Relaxed structures: AgSb2Br12

Biaxial strain was applied to AgSb2Br12 in the (001) plane. Positive strain is tensile. The atoms and the rest of the lattice relaxed, so that the only stress is the imposed one.

AgSb2Br12 (P-1), relaxed in rVV10:
{"group": "P-1", "cell": {"a": 6.754, "b": 7.068, "c": 11.203, "alpha": 105.66, "beta": 90.01, "gamma": 115.48}, "sites": [["Ag", "1a", 0, 0, 0], ["Br", "2i", 0.0075, 0.7231, 0.783], ["Br", "2i", 0.0469, 0.7567, 0.456], ["Br", "2i", 0.057, 0.7591, 0.1301], ["Br", "2i", 0.431, 0.2163, 0.7018], ["Br", "2i", 0.4839, 0.2523, 0.3747], ["Br", "2i", 0.4998, 0.2653, 0.0425], ["Sb", "2i", 0.2542, 0.4836, 0.7398]]}

AgSb2Br12 (P-1), -1.2% biaxial strain in the (001) plane, relaxed in r2SCAN+D3(BJ):
{"group": "P-1", "cell": {"a": 6.678, "b": 6.956, "c": 11.347, "alpha": 74.84, "beta": 89.31, "gamma": 64.12}, "sites": [["Ag", "1a", 0, 0, 0], ["Br", "2i", 0.0152, 0.2752, 0.7906], ["Br", "2i", 0.0417, 0.2537, 0.4424], ["Br", "2i", 0.0511, 0.2409, 0.129], ["Br", "2i", 0.4283, 0.775, 0.705], ["Br", "2i", 0.4892, 0.7455, 0.3704], ["Br", "2i", 0.4966, 0.27, 0.9499], ["Sb", "2i", 0.2531, 0.5139, 0.7434]]}

AgSb2Br12 (P-1), -1.2% biaxial strain in the (001) plane, relaxed in rVV10:
{"group": "P-1", "cell": {"a": 6.673, "b": 6.983, "c": 11.325, "alpha": 75.02, "beta": 89.98, "gamma": 64.52}, "sites": [["Ag", "1a", 0, 0, 0], ["Br", "2i", 0.0052, 0.2764, 0.7827], ["Br", "2i", 0.0495, 0.2427, 0.4542], ["Br", "2i", 0.061, 0.2419, 0.1293], ["Br", "2i", 0.4307, 0.7868, 0.7025], ["Br", "2i", 0.48, 0.7501, 0.3756], ["Br", "2i", 0.4997, 0.7341, 0.0464], ["Sb", "2i", 0.2524, 0.5169, 0.7388]]}

AgSb2Br12 (P-1), +1.2% biaxial strain in the (001) plane, relaxed in r2SCAN+D3(BJ):
{"group": "P-1", "cell": {"a": 6.84, "b": 7.124, "c": 11.163, "alpha": 73.64, "beta": 89.39, "gamma": 64.12}, "sites": [["Ag", "1a", 0, 0, 0], ["Br", "2i", 0.0197, 0.2765, 0.7915], ["Br", "2i", 0.0369, 0.2552, 0.4456], ["Br", "2i", 0.0425, 0.2401, 0.1301], ["Br", "2i", 0.428, 0.7689, 0.7027], ["Br", "2i", 0.4949, 0.2696, 0.9565], ["Br", "2i", 0.4969, 0.7414, 0.3683], ["Sb", "2i", 0.2551, 0.5136, 0.7449]]}

AgSb2Br12 (P-1), +1.2% biaxial strain in the (001) plane, relaxed in rVV10:
{"group": "P-1", "cell": {"a": 6.835, "b": 7.152, "c": 11.097, "alpha": 106.32, "beta": 90.06, "gamma": 115.48}, "sites": [["Ag", "1a", 0, 0, 0], ["Br", "2i", 0.0096, 0.7227, 0.7832], ["Br", "2i", 0.0443, 0.7562, 0.4579], ["Br", "2i", 0.053, 0.7603, 0.1309], ["Br", "2i", 0.4311, 0.2193, 0.7007], ["Br", "2i", 0.4877, 0.2545, 0.3735], ["Br", "2i", 0.4997, 0.7351, 0.9614], ["Sb", "2i", 0.2556, 0.484, 0.7408]]}

AgSb2Br12 (P-1), +2.4% biaxial strain in the (001) plane, relaxed in r2SCAN+D3(BJ):
{"group": "P-1", "cell": {"a": 6.921, "b": 7.209, "c": 11.085, "alpha": 73.0, "beta": 89.41, "gamma": 64.12}, "sites": [["Ag", "1a", 0, 0, 0], ["Br", "2i", 0.0215, 0.2773, 0.792], ["Br", "2i", 0.0343, 0.2559, 0.4473], ["Br", "2i", 0.0382, 0.2395, 0.1308], ["Br", "2i", 0.4279, 0.7658, 0.7014], ["Br", "2i", 0.4932, 0.2697, 0.9599], ["Br", "2i", 0.4996, 0.2605, 0.6331], ["Sb", "2i", 0.2559, 0.5136, 0.7457]]}

AgSb2Br12 (P-1), +2.4% biaxial strain in the (001) plane, relaxed in rVV10:
{"group": "P-1", "cell": {"a": 6.916, "b": 7.236, "c": 11.006, "alpha": 106.99, "beta": 90.1, "gamma": 115.48}, "sites": [["Ag", "1a", 0, 0, 0], ["Br", "2i", 0.0116, 0.7223, 0.7836], ["Br", "2i", 0.0415, 0.7556, 0.4598], ["Br", "2i", 0.0489, 0.7616, 0.1319], ["Br", "2i", 0.4312, 0.2224, 0.6994], ["Br", "2i", 0.4911, 0.2565, 0.3721], ["Br", "2i", 0.4987, 0.7353, 0.9654], ["Sb", "2i", 0.2568, 0.4845, 0.7417]]}

AgSb2Br12 (P-1), +2.4% biaxial strain in the (001) plane, other dimensions held, relaxed in r2SCAN+D3(BJ):
{"group": "P-1", "cell": {"a": 6.921, "b": 7.21, "c": 11.273, "alpha": 73.89, "beta": 89.35, "gamma": 64.12}, "sites": [["Ag", "1a", 0, 0, 0], ["Br", "2i", 0.0212, 0.2756, 0.7953], ["Br", "2i", 0.0359, 0.2608, 0.4398], ["Br", "2i", 0.0395, 0.2402, 0.1285], ["Br", "2i", 0.4259, 0.7635, 0.7043], ["Br", "2i", 0.4919, 0.2716, 0.9557], ["Br", "2i", 0.4969, 0.2601, 0.6338], ["Sb", "2i", 0.2543, 0.512, 0.7474]]}

AgSb2Br12 (P-1), +2.4% biaxial strain in the (001) plane, other dimensions held, relaxed in rVV10:
{"group": "P-1", "cell": {"a": 6.916, "b": 7.238, "c": 11.227, "alpha": 106.0, "beta": 90.02, "gamma": 115.48}, "sites": [["Ag", "1a", 0, 0, 0], ["Br", "2i", 0.0116, 0.7241, 0.787], ["Br", "2i", 0.0429, 0.751, 0.4526], ["Br", "2i", 0.0503, 0.761, 0.1296], ["Br", "2i", 0.4285, 0.2247, 0.7017], ["Br", "2i", 0.4949, 0.2568, 0.3722], ["Br", "2i", 0.4971, 0.733, 0.9595], ["Sb", "2i", 0.2545, 0.4852, 0.7425]]}
